Relaxed structures from a DFT study of interstitial Pd in GaN (P63mc)

They can include metastable forms and reference structures, such as a clean host or a free molecule. Learned potentials proposed many of the starting structures, and made any amorphous part.

A periodic cell (Ga36N36Pd), relaxed in HSE06:
73
Lattice="9.5516 0 0 4.7758 8.2719 0 0 0 10.3689" pbc="T T T"
Ga 3.177 1.865 -0.001
Ga 6.366 1.865 0.003
Ga 9.553 1.864 0.015
Ga 12.734 7.378 0.005
N 7.958 3.967 1.712
Pd 6.793 5.588 1.658
N 6.325 1.748 1.944
N 4.67 4.551 1.949
N 11.102 4.622 1.948
N 6.256 7.534 1.941
N 9.575 1.817 1.956
N 3.167 1.856 1.959
N 9.615 7.429 1.953
N 12.711 7.364 1.952
Ga 7.968 0.937 2.571
Ga 1.575 1.001 2.631
Ga 4.763 0.97 2.603
Ga 3.119 3.684 2.594
Ga 9.545 3.661 2.583
Ga 11.148 6.45 2.597
Ga 4.695 6.457 2.635
Ga 6.3 3.506 2.651
Ga 8.098 6.846 2.841
N 7.956 0.943 4.533
N 3.164 3.699 4.544
N 9.544 3.715 4.538
N 4.765 0.95 4.557
N 1.591 0.962 4.574
N 6.352 3.68 4.573
N 4.767 6.463 4.567
N 11.143 6.469 4.55
N 7.988 6.528 4.684
Ga 6.37 1.843 5.205
Ga 3.181 1.874 5.208
Ga 9.534 1.873 5.177
Ga 4.755 4.617 5.176
Ga 7.95 4.625 5.16
Ga 11.136 4.631 5.18
Ga 6.333 7.406 5.226
Ga 12.73 7.388 5.2
Ga 9.609 7.415 5.271
N 6.36 1.84 7.137
N 3.181 1.862 7.145
N 9.536 1.851 7.115
N 4.752 4.62 7.117
N 7.949 4.611 7.112
N 11.143 4.631 7.12
N 12.725 7.379 7.145
N 6.347 7.382 7.156
N 9.568 7.388 7.182
Ga 6.34 3.688 7.728
Ga 9.561 3.69 7.721
Ga 7.956 6.456 7.743
Ga 7.955 0.942 7.79
Ga 1.58 0.957 7.77
Ga 4.767 0.951 7.809
Ga 3.169 3.7 7.773
Ga 4.759 6.45 7.775
Ga 11.147 6.453 7.802
N 9.616 3.664 9.644
N 4.766 0.938 9.746
N 7.961 0.945 9.738
N 1.592 0.964 9.705
N 3.171 3.697 9.716
N 6.323 3.667 9.651
N 7.974 6.443 9.674
N 4.76 6.457 9.719
N 11.141 6.459 9.747
Ga 8 4.502 10.211
Ga 4.756 4.604 10.347
Ga 6.362 7.412 10.304
Ga 11.14 4.617 10.36
Ga 9.531 7.364 10.361

A periodic cell (Ga36N36Pd, charge +2), relaxed in HSE06:
73
Lattice="9.5516 0 0 4.7758 8.2719 0 0 0 10.3689" pbc="T T T"
Ga 3.172 1.794 0.044
Ga 6.375 1.797 0.037
Ga 7.948 4.596 0.009
Ga 11.166 4.597 0.006
Ga 9.559 7.362 0.004
Pd 0.019 0.028 0.84
N 4.78 4.571 1.948
N 11.171 4.657 1.948
N 9.564 7.381 1.948
N 12.824 7.399 1.94
N 3.189 1.849 1.978
N 6.363 1.851 1.974
N 9.545 2.032 2.027
N 7.945 4.654 1.951
N 6.323 7.379 1.952
Ga 4.777 0.944 2.625
Ga 3.183 3.686 2.606
Ga 6.378 3.687 2.605
Ga 7.97 6.471 2.593
Ga 11.157 6.475 2.586
Ga 1.617 1.026 2.684
Ga 7.938 1.033 2.684
Ga 9.557 3.817 2.655
Ga 4.791 6.337 2.688
N 3.184 3.67 4.546
N 6.383 3.671 4.545
N 7.959 6.463 4.528
N 11.167 6.465 4.521
N 1.588 0.941 4.595
N 4.782 0.941 4.566
N 7.975 0.943 4.595
N 9.561 3.729 4.582
N 4.786 6.415 4.598
Ga 3.19 1.846 5.226
Ga 6.37 1.848 5.224
Ga 9.558 1.883 5.21
Ga 4.783 4.553 5.191
Ga 7.948 4.619 5.178
Ga 11.172 4.621 5.177
Ga 6.374 7.367 5.192
Ga 9.562 7.373 5.165
Ga 12.749 7.368 5.191
N 4.776 4.512 7.121
N 7.94 4.583 7.117
N 11.164 4.583 7.116
N 12.741 7.335 7.148
N 9.554 7.354 7.107
N 3.161 1.799 7.185
N 6.381 1.804 7.18
N 9.55 1.844 7.169
N 6.366 7.334 7.151
Ga 9.553 3.708 7.707
Ga 4.777 6.35 7.678
Ga 7.986 6.412 7.702
Ga 11.122 6.413 7.703
Ga 1.559 0.892 7.788
Ga 4.773 0.903 7.788
Ga 7.983 0.897 7.778
Ga 3.176 3.643 7.786
Ga 6.375 3.645 7.786
N 4.783 6.251 9.611
N 4.774 0.909 9.746
N 3.157 3.614 9.744
N 6.401 3.62 9.744
N 9.555 3.819 9.658
N 8.053 6.382 9.661
N 11.069 6.387 9.662
N 1.519 0.867 9.824
N 8.02 0.88 9.796
Ga 6.463 7.115 10.169
Ga 12.656 7.141 10.155
Ga 9.534 2.144 10.351
Ga 4.777 4.483 10.366

A periodic cell (Ga36N36Pd, charge +4), relaxed in DD-RSH-CAM:
73
Lattice="9.5516 0 0 4.7758 8.2719 0 0 0 10.3689" pbc="T T T"
Ga 4.78 4.563 0.042
Ga 7.963 4.558 0.009
Ga 11.145 4.556 0.007
Ga 9.555 7.355 0.003
Ga 3.203 1.853 0.072
Ga 6.358 1.852 0.072
Pd 9.548 0.22 0.813
N 11.153 4.59 1.95
N 6.285 7.44 1.912
N 9.552 7.37 1.947
N 12.824 7.444 1.906
N 3.191 1.844 2.003
N 6.365 1.846 2.004
N 4.777 4.592 1.974
N 7.952 4.594 1.951
N 9.558 1.708 2.2
Ga 4.778 0.933 2.633
Ga 3.199 3.677 2.629
Ga 6.356 3.679 2.63
Ga 9.551 3.683 2.57
Ga 8.011 6.411 2.602
Ga 11.087 6.408 2.603
Ga 4.778 6.364 2.674
Ga 1.705 0.96 2.794
Ga 7.853 0.965 2.798
N 9.555 3.649 4.537
N 7.955 6.443 4.521
N 11.157 6.441 4.519
N 4.782 0.925 4.572
N 3.204 3.669 4.565
N 6.357 3.67 4.567
N 4.78 6.426 4.584
N 1.617 0.914 4.699
N 7.944 0.914 4.702
Ga 7.941 4.59 5.138
Ga 11.17 4.588 5.138
Ga 9.556 1.841 5.224
Ga 3.226 1.856 5.242
Ga 6.334 1.857 5.244
Ga 4.78 4.584 5.225
Ga 6.375 7.318 5.213
Ga 12.736 7.318 5.213
Ga 9.555 7.367 5.172
N 7.924 4.598 7.081
N 11.176 4.595 7.08
N 9.551 7.354 7.12
N 3.202 1.835 7.197
N 6.35 1.836 7.2
N 4.775 4.583 7.184
N 6.371 7.306 7.168
N 12.732 7.305 7.169
N 9.552 1.845 7.323
Ga 9.55 3.83 7.642
Ga 1.662 0.851 7.671
Ga 7.893 0.852 7.667
Ga 7.991 6.407 7.722
Ga 11.112 6.405 7.72
Ga 4.777 0.902 7.82
Ga 3.185 3.676 7.799
Ga 6.366 3.677 7.801
Ga 4.777 6.411 7.772
Ga 9.556 1.987 9.486
N 9.553 3.794 9.63
N 8.056 6.361 9.678
N 11.054 6.36 9.677
N 1.569 0.877 9.812
N 4.782 0.914 9.775
N 7.993 0.871 9.813
N 3.184 3.669 9.757
N 6.377 3.668 9.757
N 4.78 6.483 9.79
Ga 6.549 7.193 10.26
Ga 12.562 7.186 10.252

A periodic cell (Ga36N36Pd, charge +3, net moment 1 μB), relaxed in DD-RSH-CAM:
73
Lattice="9.5516 0 0 4.7758 8.2719 0 0 0 10.3689" pbc="T T T"
Ga 6.335 1.85 0.039
Ga 4.771 4.574 0.034
Ga 7.961 4.563 0.016
Ga 11.142 4.56 0.011
Ga 9.552 7.353 0.011
Ga 3.178 1.852 0.066
Pd 9.545 0.278 0.828
N 12.831 7.445 1.92
N 3.194 1.835 2.001
N 6.372 1.842 1.984
N 4.781 4.588 1.97
N 7.977 4.577 1.958
N 11.165 4.596 1.955
N 6.398 7.348 1.972
N 9.576 7.358 1.954
N 9.579 1.74 2.248
Ga 4.786 0.922 2.619
Ga 3.203 3.671 2.624
Ga 6.37 3.678 2.613
Ga 9.57 3.675 2.588
Ga 8.019 6.404 2.616
Ga 11.13 6.425 2.595
Ga 4.814 6.373 2.658
Ga 1.712 0.916 2.783
Ga 7.87 0.977 2.79
N 7.98 6.43 4.547
N 11.166 6.438 4.521
N 4.779 0.918 4.561
N 3.207 3.665 4.564
N 6.364 3.674 4.554
N 9.565 3.657 4.559
N 4.792 6.426 4.578
N 1.622 0.901 4.695
N 7.943 0.915 4.699
Ga 11.174 4.592 5.146
Ga 3.222 1.848 5.239
Ga 9.563 1.838 5.22
Ga 6.327 1.86 5.225
Ga 4.783 4.585 5.216
Ga 7.951 4.587 5.152
Ga 6.39 7.311 5.217
Ga 12.746 7.316 5.205
Ga 9.567 7.36 5.179
N 7.92 4.599 7.095
N 11.174 4.598 7.09
N 9.55 7.354 7.13
N 3.186 1.834 7.193
N 6.319 1.848 7.166
N 4.769 4.587 7.174
N 6.369 7.311 7.173
N 12.73 7.303 7.153
N 9.538 1.844 7.306
Ga 9.549 3.819 7.644
Ga 1.642 0.856 7.698
Ga 7.858 0.857 7.653
Ga 7.983 6.411 7.74
Ga 11.116 6.409 7.732
Ga 4.763 0.905 7.816
Ga 3.183 3.675 7.798
Ga 6.357 3.677 7.797
Ga 4.774 6.414 7.781
Ga 9.489 1.972 9.501
N 9.547 3.786 9.631
N 7.886 0.886 9.677
N 8.038 6.372 9.693
N 11.066 6.369 9.689
N 1.553 0.894 9.812
N 4.75 0.914 9.77
N 3.178 3.67 9.754
N 6.367 3.678 9.752
N 4.777 6.471 9.779
Ga 12.579 7.233 10.246
Ga 6.528 7.197 10.323

A periodic cell (Ga36N36Pd, charge +2, net moment 2 μB), relaxed in DD-RSH-CAM:
73
Lattice="9.5516 0 0 4.7758 8.2719 0 0 0 10.3689" pbc="T T T"
Ga 3.189 1.829 0.018
Ga 6.376 1.829 0.018
Ga 4.782 4.558 0.001
Pd 9.544 0.41 0.844
N 4.778 4.581 1.943
N 7.963 4.596 1.942
N 11.145 4.596 1.939
N 6.36 7.37 1.944
N 9.555 7.353 1.937
N 12.752 7.376 1.94
N 3.185 1.833 1.966
N 6.372 1.834 1.967
N 9.555 1.822 2.375
Ga 4.779 0.915 2.59
Ga 3.188 3.675 2.588
Ga 6.368 3.676 2.589
Ga 9.555 3.708 2.612
Ga 4.78 6.386 2.615
Ga 7.978 6.431 2.579
Ga 11.132 6.433 2.577
Ga 1.69 0.937 2.767
Ga 7.868 0.943 2.773
N 4.784 0.915 4.536
N 3.197 3.668 4.532
N 6.369 3.668 4.533
N 4.783 6.419 4.547
N 7.969 6.436 4.516
N 11.149 6.436 4.514
N 9.558 3.69 4.584
N 1.628 0.905 4.686
N 7.938 0.906 4.688
Ga 7.943 4.604 5.146
Ga 11.173 4.603 5.145
Ga 9.559 1.848 5.182
Ga 3.232 1.853 5.209
Ga 6.332 1.853 5.212
Ga 4.783 4.58 5.183
Ga 6.38 7.309 5.184
Ga 12.737 7.309 5.184
Ga 9.559 7.353 5.165
N 3.215 1.838 7.149
N 4.777 4.57 7.135
N 7.916 4.605 7.087
N 11.188 4.604 7.085
N 6.368 7.302 7.129
N 12.739 7.302 7.129
N 9.553 7.351 7.118
N 6.34 1.838 7.152
N 9.554 1.849 7.265
Ga 9.552 3.822 7.612
Ga 1.673 0.852 7.654
Ga 7.886 0.854 7.658
Ga 7.977 6.418 7.737
Ga 11.13 6.417 7.734
Ga 4.778 0.903 7.8
Ga 3.191 3.669 7.78
Ga 6.363 3.669 7.781
Ga 4.778 6.395 7.755
Ga 9.562 1.977 9.457
N 9.556 3.799 9.601
N 1.63 0.881 9.67
N 7.935 0.88 9.669
N 3.182 3.657 9.735
N 6.381 3.656 9.735
N 4.783 6.402 9.716
N 8.02 6.385 9.686
N 11.094 6.383 9.685
N 4.783 0.912 9.751
Ga 6.472 7.224 10.286
Ga 12.642 7.217 10.278
Ga 7.963 4.571 10.366
Ga 11.15 4.569 10.364
Ga 9.557 7.349 10.363

A periodic cell (Ga36N36Pd, charge +1, net moment 1 μB), relaxed in DD-RSH-CAM:
73
Lattice="9.5516 0 0 4.7758 8.2719 0 0 0 10.3689" pbc="T T T"
Ga 12.726 7.379 -0.001
N 8.045 4.077 1.706
Pd 6.744 5.467 1.689
N 6.359 1.803 1.94
N 9.579 1.79 1.946
N 4.672 4.615 1.947
N 11.095 4.618 1.945
N 9.591 7.432 1.947
N 6.28 7.468 1.935
N 3.181 1.864 1.958
N 12.684 7.377 1.951
Ga 7.969 0.93 2.586
Ga 1.591 0.979 2.616
Ga 4.781 0.973 2.595
Ga 9.604 3.595 2.615
Ga 3.12 3.695 2.597
Ga 11.126 6.449 2.6
Ga 6.228 3.491 2.73
Ga 4.66 6.506 2.658
Ga 8.067 6.846 2.823
N 7.952 0.944 4.539
N 4.773 0.952 4.547
N 3.168 3.702 4.539
N 9.545 3.703 4.543
N 11.136 6.467 4.548
N 1.596 0.952 4.556
N 6.347 3.682 4.608
N 4.761 6.471 4.576
N 7.977 6.517 4.661
Ga 6.37 1.833 5.229
Ga 3.184 1.871 5.2
Ga 9.54 1.857 5.183
Ga 4.742 4.629 5.197
Ga 7.958 4.626 5.173
Ga 11.138 4.631 5.183
Ga 6.334 7.405 5.232
Ga 12.717 7.389 5.211
Ga 9.598 7.412 5.261
N 9.541 1.843 7.115
N 3.182 1.861 7.138
N 4.752 4.624 7.132
N 7.953 4.613 7.121
N 11.145 4.63 7.117
N 6.361 1.841 7.152
N 6.347 7.38 7.158
N 9.563 7.388 7.174
N 12.72 7.379 7.151
Ga 6.341 3.691 7.727
Ga 9.57 3.682 7.707
Ga 7.956 6.463 7.739
Ga 4.764 0.949 7.803
Ga 7.958 0.941 7.792
Ga 1.586 0.955 7.766
Ga 3.167 3.697 7.768
Ga 4.756 6.457 7.777
Ga 11.142 6.452 7.796
N 9.62 3.658 9.635
N 4.77 0.943 9.746
N 7.961 0.947 9.742
N 1.6 0.959 9.707
N 3.17 3.695 9.715
N 6.336 3.681 9.663
N 7.969 6.449 9.683
N 4.761 6.463 9.726
N 11.138 6.456 9.745
Ga 8.016 4.529 10.141
Ga 6.366 1.869 10.349
Ga 4.743 4.61 10.321
Ga 6.36 7.41 10.292
Ga 9.536 7.371 10.349
Ga 3.181 1.866 10.362
Ga 9.561 1.857 10.364
Ga 11.139 4.615 10.35

A periodic cell (Ga36N36Pd), relaxed in DD-RSH-CAM:
73
Lattice="9.5516 0 0 4.7758 8.2719 0 0 0 10.3689" pbc="T T T"
Ga 6.364 1.863 0
Ga 9.553 1.862 0.013
Ga 12.733 7.376 0.004
Pd 6.798 5.588 1.649
N 7.96 3.969 1.713
N 6.326 1.751 1.943
N 11.101 4.623 1.949
N 6.253 7.533 1.944
N 9.571 1.815 1.956
N 3.167 1.855 1.959
N 4.672 4.552 1.95
N 9.613 7.433 1.956
N 12.71 7.362 1.954
Ga 7.964 0.934 2.571
Ga 1.573 1.003 2.627
Ga 4.766 0.973 2.603
Ga 6.306 3.511 2.644
Ga 3.118 3.684 2.593
Ga 9.548 3.656 2.582
Ga 4.697 6.458 2.632
Ga 11.145 6.452 2.598
Ga 8.097 6.862 2.85
N 7.956 0.943 4.535
N 3.165 3.7 4.545
N 9.543 3.715 4.539
N 1.59 0.961 4.574
N 4.768 0.952 4.56
N 6.354 3.682 4.569
N 4.769 6.463 4.567
N 11.144 6.469 4.552
N 7.988 6.529 4.69
Ga 6.372 1.846 5.204
Ga 3.181 1.874 5.204
Ga 9.534 1.873 5.176
Ga 4.756 4.617 5.174
Ga 7.95 4.626 5.162
Ga 11.136 4.63 5.178
Ga 6.332 7.407 5.229
Ga 12.731 7.387 5.199
Ga 9.609 7.417 5.27
N 6.359 1.84 7.137
N 3.181 1.861 7.145
N 9.537 1.851 7.116
N 4.753 4.62 7.117
N 7.948 4.611 7.115
N 11.143 4.629 7.12
N 12.725 7.378 7.146
N 6.347 7.381 7.159
N 9.568 7.387 7.182
Ga 6.34 3.688 7.728
Ga 9.561 3.689 7.72
Ga 7.957 6.456 7.745
Ga 7.955 0.942 7.788
Ga 1.581 0.956 7.769
Ga 4.768 0.95 7.807
Ga 3.17 3.7 7.771
Ga 4.759 6.449 7.776
Ga 11.147 6.453 7.8
N 9.615 3.662 9.645
N 4.765 0.937 9.746
N 7.961 0.944 9.738
N 1.593 0.963 9.705
N 3.17 3.696 9.716
N 6.323 3.667 9.652
N 7.972 6.441 9.677
N 4.761 6.456 9.722
N 11.14 6.457 9.747
Ga 7.999 4.497 10.212
Ga 4.755 4.601 10.347
Ga 6.361 7.412 10.305
Ga 3.177 1.864 10.367
Ga 11.139 4.616 10.359
Ga 9.53 7.363 10.36

A periodic cell (Ga36N36Pd, charge +2), relaxed in DD-RSH-CAM:
73
Lattice="9.5516 0 0 4.7758 8.2719 0 0 0 10.3689" pbc="T T T"
Ga 3.171 1.794 0.043
Ga 6.376 1.798 0.037
Ga 7.95 4.596 0.007
Ga 11.164 4.597 0.005
Ga 9.559 7.362 0.003
Pd 0.018 0.025 0.832
N 4.78 4.572 1.95
N 11.169 4.656 1.949
N 6.317 7.382 1.947
N 9.563 7.379 1.949
N 12.829 7.402 1.934
N 3.189 1.849 1.978
N 6.364 1.85 1.975
N 9.545 2.024 2.024
N 7.946 4.654 1.952
Ga 4.778 0.942 2.624
Ga 3.183 3.686 2.605
Ga 6.378 3.687 2.604
Ga 7.967 6.472 2.591
Ga 11.16 6.476 2.584
Ga 1.618 1.025 2.685
Ga 7.937 1.031 2.684
Ga 9.557 3.81 2.653
Ga 4.79 6.339 2.688
N 3.185 3.67 4.546
N 6.383 3.672 4.546
N 7.959 6.463 4.528
N 11.167 6.465 4.521
N 1.589 0.941 4.596
N 4.782 0.941 4.566
N 7.974 0.942 4.596
N 9.561 3.728 4.582
N 4.786 6.415 4.599
Ga 3.191 1.846 5.226
Ga 6.37 1.848 5.224
Ga 9.558 1.882 5.209
Ga 4.783 4.554 5.192
Ga 7.949 4.619 5.178
Ga 11.171 4.621 5.176
Ga 6.374 7.366 5.193
Ga 9.562 7.373 5.164
Ga 12.748 7.367 5.192
N 4.776 4.514 7.123
N 7.94 4.582 7.117
N 11.164 4.583 7.117
N 9.554 7.354 7.107
N 3.161 1.801 7.186
N 6.381 1.805 7.181
N 9.55 1.844 7.169
N 6.366 7.335 7.153
N 12.74 7.335 7.151
Ga 9.553 3.708 7.707
Ga 4.777 6.352 7.681
Ga 7.987 6.412 7.702
Ga 11.121 6.413 7.703
Ga 1.56 0.893 7.787
Ga 4.774 0.904 7.788
Ga 7.983 0.898 7.777
Ga 3.176 3.644 7.786
Ga 6.375 3.646 7.786
N 4.784 6.259 9.616
N 4.774 0.909 9.747
N 3.158 3.616 9.746
N 6.401 3.621 9.746
N 9.556 3.816 9.659
N 8.053 6.382 9.661
N 11.069 6.387 9.662
N 1.517 0.866 9.826
N 8.023 0.879 9.798
Ga 6.465 7.12 10.168
Ga 12.654 7.144 10.155
Ga 9.535 2.139 10.351
Ga 4.777 4.488 10.365
